Relaxed structures: C7H6N4Se

In C7H6N4Se, every Se atom was replaced by O or Te. Each began in the structure of C7H6N4Se, and the atoms and the lattice relaxed within its symmetry.

C7H6N4Se (P-1), relaxed in rVV10 (our DFT code):
{"group": "P-1", "cell": {"a": 3.828, "b": 8.333, "c": 12.491, "alpha": 87.77, "beta": 82.83, "gamma": 80.97}, "sites": [["C", "2i", 0.1675, 0.7213, 0.5205], ["C", "2i", 0.1916, 0.1578, 0.9477], ["C", "2i", 0.3123, 0.135, 0.8382], ["C", "2i", 0.4123, 0.4859, 0.158], ["C", "2i", 0.4174, 0.6037, 0.2445], ["C", "2i", 0.4619, 0.8231, 0.3428], ["C", "2i", 0.4622, 0.2417, 0.7646], ["H", "2i", 0.0124, 0.1629, 0.4666], ["H", "2i", 0.021, 0.6197, 0.5423], ["H", "2i", 0.2666, 0.3875, 0.1896], ["H", "2i", 0.2815, 0.5463, 0.0903], ["H", "2i", 0.318, 0.5693, 0.8754], ["H", "2i", 0.384, 0.7139, 0.5713], ["N", "2i", 0.0836, 0.177, 0.0389], ["N", "2i", 0.2835, 0.5776, 0.3466], ["N", "2i", 0.3126, 0.7087, 0.4071], ["N", "2i", 0.4709, 0.0315, 0.635], ["Se", "2i", 0.2814, 0.9434, 0.7618]]}

C7H6N4Se (P-1), relaxed in r2SCAN+D3(BJ) (VASP):
{"group": "P-1", "cell": {"a": 3.808, "b": 8.233, "c": 12.561, "alpha": 88.15, "beta": 82.82, "gamma": 81.09}, "sites": [["C", "2i", 0.1823, 0.7205, 0.5169], ["C", "2i", 0.2018, 0.1563, 0.9471], ["C", "2i", 0.3145, 0.1353, 0.838], ["C", "2i", 0.3888, 0.4842, 0.158], ["C", "2i", 0.4085, 0.6019, 0.2432], ["C", "2i", 0.4635, 0.2439, 0.7659], ["C", "2i", 0.4717, 0.8203, 0.3409], ["H", "2i", 0.0065, 0.1655, 0.4705], ["H", "2i", 0.0473, 0.6154, 0.5403], ["H", "2i", 0.2392, 0.3875, 0.1906], ["H", "2i", 0.2548, 0.5464, 0.0925], ["H", "2i", 0.3463, 0.5741, 0.8771], ["H", "2i", 0.4003, 0.7203, 0.5656], ["N", "2i", 0.1003, 0.1747, 0.038], ["N", "2i", 0.2812, 0.5765, 0.3448], ["N", "2i", 0.3226, 0.7062, 0.4047], ["N", "2i", 0.4529, 0.0346, 0.6371], ["Se", "2i", 0.2716, 0.9473, 0.7614]]}

C7H6N4O (P-1), relaxed in rVV10 (our DFT code):
{"group": "P-1", "cell": {"a": 4.055, "b": 7.983, "c": 11.754, "alpha": 96.05, "beta": 90.28, "gamma": 104.69}, "sites": [["C", "2i", 0.0378, 0.4291, 0.2621], ["C", "2i", 0.1331, 0.2396, 0.5212], ["C", "2i", 0.156, 0.5753, 0.1908], ["C", "2i", 0.2217, 0.8222, 0.6651], ["C", "2i", 0.222, 0.7302, 0.7629], ["C", "2i", 0.3794, 0.1724, 0.0603], ["C", "2i", 0.4788, 0.8403, 0.8325], ["H", "2i", 0.0483, 0.3625, 0.8275], ["H", "2i", 0.086, 0.7993, 0.4245], ["H", "2i", 0.2423, 0.5286, 0.1076], ["H", "2i", 0.2619, 0.134, 0.5082], ["H", "2i", 0.3137, 0.3573, 0.5613], ["H", "2i", 0.3684, 0.6752, 0.2343], ["N", "2i", 0.0194, 0.2782, 0.4113], ["N", "2i", 0.1777, 0.4304, 0.3653], ["N", "2i", 0.2647, 0.1889, 0.9722], ["N", "2i", 0.451, 0.9759, 0.6711], ["O", "2i", 0.3813, 0.0133, 0.2208]]}

C7H6N4O (P-1), relaxed in r2SCAN+D3(BJ) (VASP):
{"group": "P-1", "cell": {"a": 4.069, "b": 7.921, "c": 11.657, "alpha": 96.8, "beta": 90.16, "gamma": 104.24}, "sites": [["C", "2i", 0.0406, 0.4292, 0.2635], ["C", "2i", 0.1291, 0.2387, 0.5215], ["C", "2i", 0.1615, 0.5756, 0.1936], ["C", "2i", 0.22, 0.7287, 0.7629], ["C", "2i", 0.2217, 0.8208, 0.6651], ["C", "2i", 0.381, 0.1736, 0.0602], ["C", "2i", 0.4767, 0.8379, 0.8325], ["H", "2i", 0.0375, 0.3585, 0.8227], ["H", "2i", 0.0891, 0.8004, 0.4249], ["H", "2i", 0.2425, 0.5279, 0.1091], ["H", "2i", 0.259, 0.1332, 0.5076], ["H", "2i", 0.3048, 0.3568, 0.563], ["H", "2i", 0.3749, 0.6727, 0.2378], ["N", "2i", 0.0185, 0.2781, 0.4117], ["N", "2i", 0.1775, 0.4286, 0.3667], ["N", "2i", 0.2655, 0.189, 0.9718], ["N", "2i", 0.4513, 0.9729, 0.6719], ["O", "2i", 0.3838, 0.0175, 0.2209]]}

C7H6N4Te (P-1), relaxed in rVV10 (our DFT code):
{"group": "P-1", "cell": {"a": 3.938, "b": 8.116, "c": 12.86, "alpha": 88.2, "beta": 84.62, "gamma": 80.22}, "sites": [["C", "2i", 0.1327, 0.1284, 0.158], ["C", "2i", 0.1417, 0.1534, 0.0503], ["C", "2i", 0.175, 0.1757, 0.3392], ["C", "2i", 0.216, 0.2337, 0.2314], ["C", "2i", 0.2984, 0.2877, 0.5106], ["C", "2i", 0.3451, 0.3875, 0.2363], ["C", "2i", 0.4528, 0.496, 0.1478], ["H", "2i", 0.0413, 0.2911, 0.5528], ["H", "2i", 0.2311, 0.559, 0.1073], ["H", "2i", 0.3694, 0.5785, 0.9109], ["H", "2i", 0.4059, 0.3954, 0.5335], ["H", "2i", 0.4154, 0.4075, 0.8243], ["H", "2i", 0.4691, 0.1715, 0.5307], ["N", "2i", 0.0756, 0.0336, 0.3696], ["N", "2i", 0.1424, 0.1731, 0.9595], ["N", "2i", 0.2687, 0.2965, 0.3985], ["N", "2i", 0.3766, 0.4214, 0.3359], ["Te", "2i", 0.005, 0.0849, 0.7599]]}

C7H6N4Te (P-1), relaxed in r2SCAN+D3(BJ) (VASP):
{"group": "P-1", "cell": {"a": 3.932, "b": 7.986, "c": 12.914, "alpha": 88.46, "beta": 83.9, "gamma": 80.68}, "sites": [["C", "2i", 0.1216, 0.1286, 0.1574], ["C", "2i", 0.1419, 0.1517, 0.0504], ["C", "2i", 0.1538, 0.1804, 0.3365], ["C", "2i", 0.2053, 0.2367, 0.2295], ["C", "2i", 0.2787, 0.2913, 0.5058], ["C", "2i", 0.3424, 0.3905, 0.2345], ["C", "2i", 0.4596, 0.4989, 0.1473], ["H", "2i", 0.031, 0.2711, 0.5466], ["H", "2i", 0.2432, 0.5638, 0.1072], ["H", "2i", 0.343, 0.4099, 0.5314], ["H", "2i", 0.3633, 0.5773, 0.9109], ["H", "2i", 0.4065, 0.4052, 0.8242], ["H", "2i", 0.4792, 0.1854, 0.5232], ["N", "2i", 0.0454, 0.0384, 0.3661], ["N", "2i", 0.1526, 0.1705, 0.9602], ["N", "2i", 0.2487, 0.3018, 0.3952], ["N", "2i", 0.369, 0.4248, 0.3333], ["Te", "2i", 0.0294, 0.0806, 0.7607]]}
